Relaxed structures from a DFT study of S on O's site in Si2ON2 (Cmc21)

They can include metastable forms and reference structures, such as a clean host or a free molecule. Learned potentials proposed many of the starting structures, and made any amorphous part.

A periodic cell (N32O15SSi32, charge +2), relaxed in HSE06:
80
Lattice="8.8846 -5.5009 0 -8.8846 -5.5009 0 0 -5.5009 -9.712" pbc="T T T"
O 4.439 -12.742 -9.459
O -4.436 -12.62 -9.479
O 0.02 -9.865 -9.48
S 0.448 -14.354 -8.964
N -6.921 -11.732 -8.968
N -1.922 -11.704 -8.957
N 6.86 -11.724 -8.954
N -2.452 -8.98 -8.958
N 2.516 -8.96 -8.963
N -2.489 -14.418 -8.938
N 2.319 -14.379 -8.914
N 1.973 -11.674 -8.943
Si -1.565 -11.821 -7.275
Si 1.584 -11.805 -7.264
Si -2.87 -9.1 -7.298
Si 2.879 -9.084 -7.286
Si 1.566 -6.351 -7.28
Si -1.592 -6.344 -7.264
O -4.466 -9.415 -7.19
Si -6.031 -9.085 -7.2
Si 6.019 -9.071 -7.227
O 4.454 -9.403 -7.067
O -0.015 -6.663 -7.122
O 0.011 -12.087 -7.018
N -2.471 -13.073 -6.521
N 2.485 -13.073 -6.517
N -6.933 -10.351 -6.518
N -1.982 -10.333 -6.52
N 1.976 -10.318 -6.518
N 6.939 -10.333 -6.531
N -2.521 -7.586 -6.543
N 2.496 -7.578 -6.538
Si -1.566 -10.177 -4.863
Si 1.57 -10.171 -4.858
Si -2.88 -7.421 -4.868
Si 2.88 -7.424 -4.868
Si 6.02 -7.423 -4.851
Si -1.565 -4.68 -4.855
Si -6.018 -7.428 -4.845
Si 1.565 -4.69 -4.846
O 0 -9.841 -4.625
O -4.448 -7.106 -4.612
O 4.45 -7.098 -4.625
O 0.001 -4.356 -4.612
N -1.933 -11.686 -4.098
N 1.929 -11.694 -4.114
N -6.384 -8.948 -4.111
N -2.498 -8.933 -4.122
N 2.508 -8.935 -4.113
N 6.391 -8.94 -4.111
N -1.945 -6.191 -4.117
N 1.947 -6.197 -4.108
Si 2.904 -9.078 -2.465
Si -2.902 -9.049 -2.48
Si -7.307 -6.372 -2.458
Si -1.56 -6.345 -2.451
Si 7.321 -6.367 -2.444
Si 1.562 -6.349 -2.447
Si -2.856 -3.612 -2.447
Si 2.865 -3.611 -2.444
O -4.445 -9.418 -2.176
O 4.457 -9.411 -2.169
O 0.001 -6.682 -2.196
O 0.004 -12.11 -2.143
N 2.008 -10.361 -1.711
N -2.011 -10.34 -1.691
N -6.396 -7.605 -1.686
N -2.498 -7.58 -1.686
N 2.501 -7.588 -1.685
N 6.402 -7.601 -1.681
N 1.96 -4.854 -1.678
N -1.936 -4.846 -1.683
Si -7.168 -4.8 -0.076
Si -2.866 -7.385 -0.027
Si 2.867 -7.36 -0.044
Si 6.782 -4.787 -0.049
Si -1.536 -4.707 -0.019
Si 1.58 -4.68 -0.014
Si -2.872 -2.037 -0.024
Si 2.891 -1.984 -0.026

A periodic cell (N32O15SSi32, charge -4), relaxed in HSE06:
80
Lattice="8.8846 -5.5009 0 -8.8846 -5.5009 0 0 -5.5009 -9.712" pbc="T T T"
Si -1.407 -15.505 -9.68
Si 1.408 -15.504 -9.67
Si 2.971 -12.932 -9.71
Si -1.609 -10.229 -9.691
Si 1.605 -10.229 -9.689
O -4.529 -12.481 -9.626
O 4.531 -12.473 -9.636
O -0.002 -9.981 -9.468
N -6.985 -11.685 -8.964
N 6.987 -11.684 -8.966
N -6.007 -8.971 -8.994
N 6.016 -8.975 -8.997
N -2.483 -8.926 -8.972
N 2.478 -8.926 -8.97
N -2.097 -11.664 -8.945
N 2.096 -11.663 -8.941
S 0.003 -13.57 -8.372
Si -1.375 -12.078 -7.323
Si 1.378 -12.079 -7.321
Si -5.902 -9.084 -7.314
Si -2.804 -9.139 -7.286
Si 2.803 -9.138 -7.285
Si 5.905 -9.084 -7.317
Si -1.577 -6.312 -7.32
Si 1.577 -6.312 -7.319
O 0 -6.553 -6.976
O -4.359 -9.423 -6.91
O 4.36 -9.418 -6.917
N -1.895 -10.388 -6.593
N 1.899 -10.39 -6.589
N -2.56 -13.106 -6.527
N 2.563 -13.106 -6.523
N -6.833 -10.345 -6.539
N 6.834 -10.346 -6.54
N -2.439 -7.602 -6.541
N 2.437 -7.602 -6.538
O 0.001 -11.906 -6.348
Si -1.54 -10.236 -4.932
Si 1.541 -10.236 -4.93
Si -2.844 -7.473 -4.88
Si 2.843 -7.473 -4.878
Si -6.003 -7.443 -4.875
Si 6.003 -7.445 -4.878
Si -1.592 -4.698 -4.902
Si 1.592 -4.697 -4.901
O 0 -4.409 -4.707
O 0 -9.841 -4.552
O -4.417 -7.159 -4.603
O 4.418 -7.16 -4.605
N -1.986 -11.701 -4.119
N 1.987 -11.699 -4.114
N -2.475 -8.976 -4.134
N 2.473 -8.975 -4.132
N -6.427 -8.946 -4.104
N 6.425 -8.947 -4.106
N -1.953 -6.202 -4.111
N 1.953 -6.201 -4.109
Si -2.88 -9.119 -2.454
Si 2.876 -9.117 -2.451
Si -1.587 -6.365 -2.431
Si 1.585 -6.364 -2.429
Si -7.299 -6.297 -2.443
Si 7.297 -6.298 -2.446
Si -2.826 -3.586 -2.436
Si 2.822 -3.585 -2.434
O -0.001 -12.098 -2.274
O -4.481 -9.371 -2.256
O 4.477 -9.37 -2.255
O -0.001 -6.671 -2.236
N -2.036 -10.358 -1.691
N 2.029 -10.355 -1.687
N -6.481 -7.608 -1.681
N -2.518 -7.598 -1.691
N 2.514 -7.596 -1.687
N 6.481 -7.61 -1.683
N -1.937 -4.849 -1.679
N 1.933 -4.848 -1.678
Si -2.969 -7.434 0
Si -2.798 -1.89 -0.015
Si 2.798 -1.891 -0.013

A periodic cell (N32O15SSi32, charge -3, net moment 1 μB), relaxed in HSE06:
80
Lattice="8.8846 -5.5009 0 -8.8846 -5.5009 0 0 -5.5009 -9.712" pbc="T T T"
Si -1.382 -15.594 -9.706
Si 1.382 -15.596 -9.688
Si 2.92 -12.935 -9.711
Si -1.602 -10.212 -9.701
Si 1.599 -10.212 -9.698
O -4.491 -12.556 -9.556
O 4.496 -12.546 -9.561
O -0.001 -9.951 -9.481
N -6.984 -11.688 -8.968
N 6.992 -11.686 -8.973
N -6.182 -8.986 -9.016
N 6.191 -8.991 -9.018
N -2.478 -8.92 -8.974
N 2.475 -8.921 -8.971
N -2.072 -11.652 -8.945
N 2.072 -11.65 -8.94
S 0.003 -13.549 -8.271
Si -1.398 -12.029 -7.313
Si 1.401 -12.029 -7.309
Si -5.972 -9.092 -7.324
Si -2.838 -9.134 -7.297
Si 2.838 -9.134 -7.295
Si 5.975 -9.094 -7.328
Si -1.575 -6.334 -7.31
Si 1.577 -6.334 -7.307
O -4.409 -9.408 -7.006
O 4.411 -9.405 -7.009
O 0.001 -6.604 -6.998
N -1.952 -10.385 -6.581
N 1.955 -10.386 -6.576
N -2.536 -13.111 -6.53
N 2.539 -13.109 -6.525
N -6.867 -10.355 -6.535
N 6.869 -10.357 -6.537
N -2.465 -7.604 -6.544
N 2.464 -7.604 -6.539
O 0.001 -11.813 -6.393
Si -1.546 -10.224 -4.932
Si 1.545 -10.223 -4.928
Si -2.851 -7.468 -4.877
Si 2.85 -7.467 -4.873
Si -6.005 -7.439 -4.876
Si 6.005 -7.442 -4.882
Si -1.588 -4.693 -4.889
Si 1.587 -4.692 -4.888
O 0 -4.394 -4.678
O -0.001 -9.823 -4.573
O -4.423 -7.147 -4.609
O 4.424 -7.149 -4.611
N -1.975 -11.698 -4.119
N 1.976 -11.694 -4.111
N -2.477 -8.971 -4.128
N 2.472 -8.968 -4.122
N -6.408 -8.944 -4.104
N 6.404 -8.948 -4.106
N -1.952 -6.2 -4.113
N 1.953 -6.198 -4.109
Si 7.306 -6.319 -2.454
Si -2.856 -9.112 -2.447
Si 2.849 -9.109 -2.441
Si -7.311 -6.315 -2.447
Si -1.583 -6.348 -2.435
Si 1.582 -6.346 -2.432
Si -2.861 -3.586 -2.437
Si 2.855 -3.583 -2.435
O -0.002 -12.162 -2.254
O -4.45 -9.391 -2.232
O 4.444 -9.394 -2.23
O -0.001 -6.648 -2.226
N -1.956 -10.343 -1.692
N 1.943 -10.336 -1.682
N -6.429 -7.587 -1.685
N -2.502 -7.59 -1.69
N 2.501 -7.586 -1.685
N 6.428 -7.591 -1.689
N -1.951 -4.837 -1.682
N 1.947 -4.834 -1.68
Si -2.916 -7.438 -0.002
Si -2.821 -1.899 -0.014
Si 2.824 -1.902 -0.011

A periodic cell (N32O15SSi32, charge +2), relaxed in DD-RSH-CAM:
80
Lattice="8.8846 -5.5009 0 -8.8846 -5.5009 0 0 -5.5009 -9.712" pbc="T T T"
O 4.447 -12.791 -9.506
O -4.444 -12.68 -9.525
O 0.017 -9.945 -9.51
S 0.487 -14.381 -8.969
N -6.879 -11.721 -8.955
N -2.503 -14.423 -8.929
N 2.346 -14.377 -8.904
N -1.96 -11.707 -8.945
N 2.01 -11.672 -8.931
N 6.818 -11.721 -8.942
N -2.422 -8.978 -8.941
N 2.477 -8.955 -8.949
Si -1.566 -11.82 -7.275
Si 1.588 -11.801 -7.263
Si -2.856 -9.094 -7.288
Si 2.863 -9.073 -7.279
Si -1.595 -6.329 -7.266
Si 1.571 -6.335 -7.28
O -4.452 -9.346 -7.192
Si -6.016 -9.073 -7.19
Si 6.007 -9.062 -7.222
O -0.014 -6.578 -7.164
O 0.012 -12.038 -7.064
O 4.441 -9.332 -7.083
N -2.439 -13.082 -6.509
N 2.456 -13.079 -6.502
N -6.891 -10.354 -6.507
N -2.002 -10.345 -6.508
N 1.999 -10.327 -6.507
N 6.895 -10.34 -6.519
N -2.474 -7.593 -6.53
N 2.452 -7.583 -6.523
Si -1.57 -10.188 -4.859
Si 1.572 -10.181 -4.855
Si -2.873 -7.434 -4.868
Si 2.875 -7.434 -4.865
Si -1.572 -4.694 -4.855
Si -6.022 -7.434 -4.839
Si 6.024 -7.435 -4.848
Si 1.57 -4.699 -4.846
O 0 -9.909 -4.655
O 4.449 -7.171 -4.662
O 0 -4.432 -4.661
O -4.446 -7.181 -4.65
N -1.968 -11.682 -4.086
N 1.963 -11.684 -4.096
N -6.427 -8.938 -4.098
N -2.466 -8.93 -4.106
N 2.473 -8.93 -4.1
N 6.43 -8.935 -4.098
N -1.98 -6.188 -4.103
N 1.983 -6.189 -4.095
Si 2.907 -9.065 -2.464
Si -2.907 -9.041 -2.478
Si -7.305 -6.355 -2.449
Si 7.312 -6.355 -2.44
Si -1.563 -6.339 -2.448
Si 1.568 -6.339 -2.445
Si -2.844 -3.604 -2.445
Si 2.848 -3.599 -2.443
O 0.001 -12.019 -2.177
O -4.459 -9.342 -2.215
O 4.466 -9.34 -2.212
O 0.003 -6.618 -2.232
N -2.076 -10.355 -1.675
N 2.059 -10.365 -1.695
N -6.444 -7.613 -1.669
N -2.465 -7.59 -1.675
N 2.475 -7.591 -1.673
N 6.447 -7.612 -1.664
N -1.967 -4.856 -1.668
N 1.988 -4.86 -1.664
Si -7.125 -4.801 -0.069
Si -2.873 -7.398 -0.028
Si 2.878 -7.364 -0.044
Si 6.726 -4.795 -0.04
Si -1.544 -4.724 -0.014
Si 1.582 -4.694 -0.009
Si -2.863 -2.053 -0.02
Si 2.88 -1.996 -0.023

A periodic cell (N32O15SSi32), relaxed in DD-RSH-CAM:
80
Lattice="8.8846 -5.5009 0 -8.8846 -5.5009 0 0 -5.5009 -9.712" pbc="T T T"
Si -1.579 -10.216 -9.711
O -4.51 -12.569 -9.57
O 4.51 -12.567 -9.573
O -0.001 -9.975 -9.49
S -0.003 -14.714 -9.235
N -6.925 -11.682 -8.959
N 6.925 -11.682 -8.959
N -6.118 -8.953 -8.963
N 6.118 -8.953 -8.963
N -2.012 -11.704 -8.949
N 2.011 -11.705 -8.949
N -2.454 -8.94 -8.948
N 2.452 -8.939 -8.948
Si -1.576 -11.843 -7.294
Si 1.575 -11.843 -7.294
Si -5.925 -9.066 -7.266
Si -2.814 -9.069 -7.272
Si 2.813 -9.069 -7.272
Si 5.924 -9.067 -7.266
Si -1.573 -6.29 -7.291
Si 1.572 -6.29 -7.291
O -0.001 -12.109 -7.096
O 0 -6.523 -7.064
O -4.37 -9.328 -6.966
O 4.369 -9.329 -6.967
N -2.483 -13.082 -6.528
N 2.482 -13.082 -6.528
N -6.845 -10.322 -6.53
N -1.936 -10.338 -6.527
N 1.935 -10.338 -6.527
N 6.844 -10.322 -6.529
N -2.421 -7.571 -6.525
N 2.421 -7.571 -6.525
Si -1.57 -10.189 -4.859
Si 1.57 -10.189 -4.859
Si -6.018 -7.435 -4.862
Si -2.86 -7.432 -4.871
Si 2.86 -7.431 -4.871
Si 6.018 -7.435 -4.862
Si -1.583 -4.686 -4.879
Si 1.582 -4.686 -4.88
O -4.439 -7.182 -4.666
O 4.439 -7.182 -4.666
O 0 -4.442 -4.717
O 0 -9.926 -4.624
N -1.987 -11.677 -4.096
N 1.987 -11.677 -4.096
N -6.452 -8.92 -4.099
N -2.462 -8.927 -4.104
N 2.461 -8.926 -4.104
N 6.452 -8.92 -4.099
N -1.988 -6.172 -4.096
N 1.987 -6.172 -4.096
Si -2.909 -9.064 -2.455
Si 2.908 -9.063 -2.455
Si -7.3 -6.308 -2.434
Si -1.578 -6.342 -2.435
Si 1.577 -6.341 -2.435
Si 7.3 -6.308 -2.434
Si -2.822 -3.578 -2.44
Si 2.822 -3.578 -2.44
O -4.484 -9.309 -2.258
O 4.483 -9.308 -2.257
O -0.001 -6.613 -2.251
O 0 -11.981 -2.226
N -2.09 -10.351 -1.669
N 2.09 -10.352 -1.67
N -6.489 -7.605 -1.665
N -2.492 -7.585 -1.669
N 2.49 -7.585 -1.668
N 6.489 -7.605 -1.665
N -1.968 -4.848 -1.663
N 1.966 -4.848 -1.664
Si -2.952 -7.42 -0.016
Si 2.951 -7.419 -0.017
Si -7.087 -4.654 0
Si 1.578 -4.715 0.001
Si 7.089 -4.653 0
Si -2.824 -1.947 -0.016
Si 2.823 -1.948 -0.016

A periodic cell (N32O15SSi32, charge -1, net moment 1 μB), relaxed in DD-RSH-CAM:
80
Lattice="8.8846 -5.5009 0 -8.8846 -5.5009 0 0 -5.5009 -9.712" pbc="T T T"
Si -1.588 -10.214 -9.708
Si 1.58 -10.207 -9.707
O -4.491 -12.597 -9.55
O 4.495 -12.582 -9.555
O -0.004 -9.973 -9.503
S 0.011 -14.48 -8.972
N -2.008 -11.709 -8.951
N -6.151 -8.992 -8.999
N 6.171 -9.006 -9.005
N -6.916 -11.666 -8.932
N 2.01 -11.7 -8.949
N 6.918 -11.678 -8.929
N -2.456 -8.935 -8.948
N 2.444 -8.925 -8.947
Si -1.58 -11.838 -7.293
Si 1.577 -11.832 -7.293
Si -5.947 -9.074 -7.309
Si -2.83 -9.065 -7.277
Si 2.829 -9.06 -7.278
Si 5.95 -9.084 -7.318
Si -1.574 -6.293 -7.284
Si 1.575 -6.286 -7.284
O -0.001 -12.026 -7.046
O -4.388 -9.308 -6.987
O 4.388 -9.312 -7
O 0.002 -6.516 -7.035
N -2.47 -13.097 -6.54
N 2.47 -13.087 -6.537
N -6.842 -10.32 -6.517
N -1.972 -10.34 -6.526
N 1.967 -10.332 -6.525
N 6.84 -10.328 -6.518
N -2.413 -7.581 -6.515
N 2.419 -7.572 -6.517
Si -1.581 -10.193 -4.864
Si 1.577 -10.186 -4.863
Si -6.014 -7.433 -4.875
Si -2.853 -7.436 -4.867
Si 2.853 -7.43 -4.867
Si 6.014 -7.442 -4.878
Si -1.587 -4.681 -4.875
Si 1.585 -4.674 -4.874
O -0.003 -9.94 -4.652
O -4.433 -7.185 -4.681
O 4.434 -7.189 -4.68
O -0.001 -4.435 -4.705
N -2.016 -11.675 -4.106
N 2.018 -11.664 -4.101
N -6.447 -8.909 -4.09
N -2.455 -8.924 -4.1
N 2.445 -8.915 -4.097
N 6.441 -8.919 -4.091
N -1.988 -6.169 -4.091
N 1.991 -6.162 -4.09
O -0.001 -12.124 -2.38
Si -2.882 -9.073 -2.441
Si 2.876 -9.065 -2.439
Si -7.317 -6.306 -2.444
Si -1.584 -6.33 -2.429
Si 1.581 -6.323 -2.428
Si 7.313 -6.312 -2.447
Si -2.845 -3.563 -2.43
Si 2.839 -3.556 -2.429
O -4.467 -9.309 -2.255
O 4.459 -9.313 -2.257
O 0 -6.582 -2.247
N -2.005 -10.331 -1.693
N 1.993 -10.322 -1.685
N -6.464 -7.576 -1.659
N -2.482 -7.581 -1.67
N 2.482 -7.572 -1.668
N 6.463 -7.585 -1.66
N -1.983 -4.837 -1.661
N 1.975 -4.829 -1.66
Si -2.931 -7.466 -0.006
Si 2.936 -7.451 -0.006
Si -7.33 -4.665 -0.011
Si 7.359 -4.686 -0.024
Si -2.827 -1.921 0
Si 2.828 -1.917 0

A periodic cell (N32O15SSi32, charge -2), relaxed in DD-RSH-CAM:
80
Lattice="8.8846 -5.5009 0 -8.8846 -5.5009 0 0 -5.5009 -9.712" pbc="T T T"
Si -2.877 -12.995 -9.693
Si 2.877 -12.993 -9.694
Si -1.593 -10.216 -9.693
Si 1.591 -10.214 -9.693
Si -2.835 -7.404 -9.688
Si 2.835 -7.403 -9.687
O -4.458 -12.716 -9.502
O 4.458 -12.711 -9.508
O -0.001 -10.008 -9.508
N -6.927 -11.662 -8.945
N -2.058 -11.68 -8.915
N 2.059 -11.678 -8.915
N 6.927 -11.666 -8.944
N -6.354 -9.003 -8.945
N 6.356 -9.006 -8.946
N -2.434 -8.93 -8.931
N 2.431 -8.927 -8.931
Si -1.586 -11.844 -7.282
Si 1.586 -11.842 -7.282
Si -6.002 -9.103 -7.304
Si -2.851 -9.077 -7.276
Si 2.85 -9.076 -7.276
Si 6.001 -9.105 -7.305
Si -1.573 -6.319 -7.309
Si 1.572 -6.316 -7.31
O 0 -12.051 -7.08
O -4.422 -9.326 -7.03
O 4.421 -9.326 -7.033
O 0 -6.569 -7.031
N -2.441 -13.116 -6.509
N 2.441 -13.113 -6.509
N -1.989 -10.35 -6.503
N -6.88 -10.345 -6.506
N 1.988 -10.349 -6.503
N 6.878 -10.347 -6.506
N -2.437 -7.592 -6.509
N 2.438 -7.589 -6.51
Si -6.036 -7.458 -4.854
Si -2.872 -7.454 -4.858
Si 2.872 -7.453 -4.859
Si 6.037 -7.46 -4.854
Si -1.587 -4.706 -4.857
Si 1.587 -4.704 -4.857
Si -1.581 -10.205 -4.844
Si 1.582 -10.203 -4.844
O 0 -9.953 -4.657
O -4.455 -7.219 -4.674
O 4.455 -7.219 -4.675
O 0 -4.472 -4.677
N -1.994 -11.692 -4.079
N 1.995 -11.69 -4.079
N -6.447 -8.936 -4.068
N -2.45 -8.936 -4.083
N 2.45 -8.934 -4.083
N 6.446 -8.938 -4.068
N -2.046 -6.172 -4.084
N 2.046 -6.171 -4.084
Si -2.837 -9.098 -2.405
Si 2.836 -9.096 -2.405
O -0.001 -6.462 -2.442
Si -7.313 -6.324 -2.407
Si -1.599 -6.325 -2.433
Si 1.598 -6.323 -2.433
Si 7.314 -6.325 -2.407
Si -2.876 -3.576 -2.408
Si 2.875 -3.576 -2.408
O 0 -12.167 -2.28
O -4.431 -9.36 -2.245
O 4.429 -9.359 -2.244
N -1.924 -10.336 -1.664
N 1.922 -10.334 -1.664
N -6.42 -7.587 -1.65
N -2.517 -7.565 -1.676
N 2.515 -7.564 -1.677
N 6.422 -7.589 -1.65
N -2.001 -4.841 -1.642
N 1.998 -4.839 -1.642
S -0.001 -8.27 -0.284
Si -1.238 -10.067 -0.014
Si 1.238 -10.064 -0.014

A periodic cell (N32O15SSi32, charge -3, net moment 1 μB), relaxed in DD-RSH-CAM:
80
Lattice="8.8846 -5.5009 0 -8.8846 -5.5009 0 0 -5.5009 -9.712" pbc="T T T"
Si 2.914 -12.944 -9.711
Si -1.603 -10.226 -9.697
Si 1.601 -10.226 -9.694
Si -7.452 -10.124 -9.692
O -4.488 -12.626 -9.601
O 4.492 -12.617 -9.603
O -0.001 -10.014 -9.51
N -6.924 -11.692 -8.951
N 6.934 -11.688 -8.957
N -6.21 -8.979 -8.997
N 6.217 -8.983 -8.999
N -2.448 -8.924 -8.96
N 2.446 -8.925 -8.957
N -2.093 -11.653 -8.934
N 2.094 -11.652 -8.93
S 0.002 -13.509 -8.278
Si -1.401 -12.018 -7.312
Si 1.403 -12.018 -7.309
Si -5.976 -9.081 -7.313
Si -2.836 -9.124 -7.289
Si 2.836 -9.124 -7.286
Si 5.978 -9.084 -7.316
Si -1.58 -6.326 -7.309
Si 1.583 -6.326 -7.305
O 0.001 -6.547 -7.052
O -4.409 -9.337 -7.033
O 4.41 -9.337 -7.035
N -1.997 -10.388 -6.556
N 1.998 -10.388 -6.552
N -2.506 -13.116 -6.514
N 2.508 -13.114 -6.51
O 0 -11.716 -6.464
N -6.842 -10.36 -6.524
N 6.844 -10.361 -6.526
N -2.431 -7.607 -6.528
N 2.431 -7.608 -6.523
Si -1.552 -10.228 -4.923
Si 1.551 -10.226 -4.919
Si -2.852 -7.475 -4.873
Si 2.851 -7.474 -4.869
Si 6.01 -7.451 -4.877
Si -6.011 -7.447 -4.873
Si -1.589 -4.705 -4.887
Si 1.588 -4.703 -4.886
O 0 -4.462 -4.704
O -0.001 -9.869 -4.591
O -4.427 -7.204 -4.639
O 4.427 -7.207 -4.64
N -1.994 -11.697 -4.109
N 1.994 -11.694 -4.102
N -2.456 -8.963 -4.114
N 2.451 -8.961 -4.108
N -6.443 -8.941 -4.094
N 6.439 -8.945 -4.096
N -1.986 -6.195 -4.101
N 1.987 -6.193 -4.097
Si 7.301 -6.312 -2.451
Si -2.866 -9.102 -2.446
Si 2.859 -9.1 -2.44
Si -7.306 -6.308 -2.444
Si -1.585 -6.343 -2.434
Si 1.584 -6.341 -2.432
Si -2.849 -3.58 -2.436
Si 2.843 -3.576 -2.434
O -0.003 -12.079 -2.275
O -4.461 -9.321 -2.264
O 4.455 -9.325 -2.262
O 0 -6.59 -2.263
N -2.023 -10.36 -1.684
N 2.008 -10.353 -1.674
N -6.472 -7.601 -1.673
N -2.465 -7.6 -1.678
N 2.466 -7.596 -1.673
N 6.469 -7.604 -1.677
N -1.979 -4.847 -1.67
N 1.976 -4.845 -1.668
Si -2.909 -7.448 -0.002
Si 7.454 -4.62 0
Si -2.824 -1.921 -0.013
Si 2.828 -1.925 -0.01

A periodic cell (N32O15SSi32, charge -4), relaxed in DD-RSH-CAM:
80
Lattice="8.8846 -5.5009 0 -8.8846 -5.5009 0 0 -5.5009 -9.712" pbc="T T T"
Si -1.457 -15.535 -9.684
Si 1.458 -15.533 -9.676
O -4.524 -12.548 -9.674
O 4.525 -12.542 -9.682
Si -1.609 -10.24 -9.687
Si 1.606 -10.24 -9.686
O -0.001 -10.035 -9.494
N -6.03 -8.966 -8.979
N 6.039 -8.969 -8.981
N -2.458 -8.931 -8.959
N 2.454 -8.931 -8.958
N -6.918 -11.689 -8.944
N -2.118 -11.662 -8.934
N 2.118 -11.661 -8.931
N 6.92 -11.689 -8.946
S 0.002 -13.542 -8.344
Si -1.381 -12.064 -7.324
Si 1.383 -12.065 -7.323
Si -5.907 -9.076 -7.305
Si -2.804 -9.126 -7.277
Si 2.803 -9.125 -7.276
Si 5.91 -9.077 -7.307
Si -1.583 -6.305 -7.319
Si 1.583 -6.305 -7.318
O 0 -6.503 -7.034
O -4.36 -9.356 -6.933
O 4.361 -9.351 -6.939
N -1.94 -10.39 -6.572
N 1.943 -10.391 -6.569
N -2.525 -13.116 -6.513
N 2.527 -13.116 -6.51
N -6.812 -10.351 -6.527
N 6.811 -10.352 -6.528
N -2.408 -7.604 -6.523
N 2.406 -7.604 -6.521
O 0.001 -11.822 -6.413
Si -1.546 -10.239 -4.925
Si 1.547 -10.239 -4.924
Si -6.011 -7.452 -4.873
Si -2.847 -7.481 -4.876
Si 2.846 -7.481 -4.874
Si 6.011 -7.453 -4.875
Si -1.593 -4.71 -4.898
Si 1.592 -4.709 -4.897
O 0 -4.476 -4.729
O 0 -9.882 -4.578
O -4.424 -7.212 -4.637
O 4.424 -7.213 -4.638
N -1.998 -11.701 -4.112
N 1.998 -11.7 -4.109
N -2.458 -8.971 -4.121
N 2.456 -8.97 -4.119
N -6.462 -8.942 -4.096
N 6.459 -8.944 -4.097
N -1.987 -6.198 -4.099
N 1.987 -6.197 -4.097
Si -2.892 -9.111 -2.454
Si 2.889 -9.109 -2.451
Si -1.588 -6.361 -2.429
Si 1.586 -6.36 -2.428
Si -7.294 -6.288 -2.44
Si 7.293 -6.29 -2.442
Si -2.812 -3.577 -2.435
Si 2.81 -3.576 -2.433
O -0.001 -12.01 -2.291
O -4.493 -9.295 -2.286
O 4.49 -9.296 -2.285
O -0.001 -6.613 -2.271
N -2.109 -10.379 -1.686
N 2.104 -10.376 -1.683
N -6.524 -7.619 -1.668
N -2.483 -7.609 -1.678
N 2.48 -7.607 -1.675
N 6.525 -7.621 -1.67
N -1.966 -4.859 -1.667
N 1.963 -4.858 -1.666
Si -2.962 -7.443 0
Si 2.964 -7.441 0.001
Si -2.804 -1.911 -0.016
Si 2.804 -1.912 -0.014

A periodic cell (N32O15SSi32, charge +1, net moment 1 μB), relaxed in DD-RSH-CAM:
80
Lattice="8.8846 -5.5009 0 -8.8846 -5.5009 0 0 -5.5009 -9.712" pbc="T T T"
Si -1.574 -10.22 -9.709
Si 1.573 -10.219 -9.708
O -4.514 -12.595 -9.56
O 4.514 -12.592 -9.563
O 0 -9.977 -9.48
N -6.92 -11.681 -8.948
N -2.011 -11.706 -8.945
N 2.011 -11.706 -8.945
N 6.92 -11.682 -8.948
N -6.177 -8.937 -8.932
N -2.45 -8.948 -8.941
N 2.448 -8.947 -8.94
N 6.179 -8.937 -8.933
Si -1.574 -11.844 -7.287
Si 1.574 -11.844 -7.287
Si -2.814 -9.078 -7.266
Si 2.813 -9.079 -7.266
Si -1.578 -6.301 -7.274
Si 1.577 -6.3 -7.274
Si -5.927 -9.065 -7.235
Si 5.927 -9.065 -7.236
O 0 -12.159 -7.124
O 0 -6.526 -7.087
O 4.373 -9.35 -6.977
O -4.373 -9.35 -6.975
N -2.488 -13.078 -6.518
N 2.487 -13.077 -6.518
N -6.873 -10.315 -6.53
N -1.922 -10.338 -6.522
N 1.921 -10.339 -6.522
N 6.872 -10.315 -6.53
N -2.433 -7.574 -6.521
N 2.433 -7.573 -6.521
Si -1.566 -10.188 -4.853
Si 1.566 -10.188 -4.852
Si -6.016 -7.433 -4.852
Si -2.866 -7.429 -4.866
Si 2.866 -7.429 -4.866
Si 6.016 -7.433 -4.853
Si -1.577 -4.686 -4.868
Si 1.577 -4.686 -4.867
O 0 -4.437 -4.694
O 0 -9.917 -4.603
O -4.44 -7.176 -4.65
O 4.44 -7.176 -4.65
N -1.979 -11.68 -4.093
N 1.979 -11.68 -4.092
N -6.45 -8.921 -4.096
N -2.469 -8.928 -4.105
N 2.469 -8.927 -4.105
N 6.45 -8.922 -4.097
N -1.984 -6.175 -4.095
N 1.985 -6.175 -4.095
Si -2.934 -9.051 -2.469
Si 2.933 -9.05 -2.468
Si -7.301 -6.318 -2.438
Si -1.574 -6.344 -2.436
Si 1.573 -6.344 -2.436
Si 7.3 -6.319 -2.438
Si -2.81 -3.583 -2.438
Si 2.809 -3.583 -2.438
O 0 -11.935 -2.202
O -4.497 -9.303 -2.241
O 4.496 -9.303 -2.24
O 0 -6.633 -2.241
N -2.134 -10.361 -1.675
N 2.133 -10.36 -1.675
N -6.504 -7.611 -1.657
N -2.49 -7.591 -1.662
N 2.488 -7.591 -1.662
N 6.503 -7.611 -1.658
N -1.962 -4.854 -1.66
N 1.961 -4.854 -1.66
S 0 -9.161 -0.056
Si -2.95 -7.407 -0.013
Si 2.951 -7.407 -0.014
Si -6.978 -4.689 -0.013
Si 6.978 -4.69 -0.014
Si -2.819 -1.969 -0.013
Si 2.819 -1.969 -0.012
